Relaxed structures: MoReS4

Sheets with different numbers of (100) layers were taken from layered MoReS4, stacked as in the bulk. Indices refer to the conventional cell of the ordered crystal (Cm). On the hexagonal axes of the simpler crystal in which Mo and Re aren't told apart, (100) is of the type {0001}. Each sheet stands free in vacuum, and its atoms and in-plane lattice relaxed.

A sheet of MoReS4 (Cm), 1 layer, relaxed in PBE+D3(BJ) (VASP):
6
Lattice="5.493 0 0 0 3.1013 0 0 0 16.2649" pbc="T T F"
S 0.911 1.551 6.481
S 3.674 0 6.625
Mo 0.114 0 8.132
Re 2.618 1.551 8.132
S 3.674 0 9.64
S 0.91 1.551 9.784

A sheet of MoReS4 (Cm), 2 layers, relaxed in PBE+D3(BJ) (VASP):
12
Lattice="5.4704 0 0 0 3.1143 0 0 0 22.2725" pbc="T T F"
S 0.898 1.557 6.477
S 3.64 0 6.614
Mo 0.094 0 8.121
Re 2.605 1.557 8.122
S 3.64 0 9.641
S 0.894 1.557 9.763
S 5.462 0 12.512
S 2.743 1.557 12.632
Re 1.707 0 14.145
Mo 4.661 1.557 14.154
S 2.737 1.557 15.66
S 5.466 0 15.793
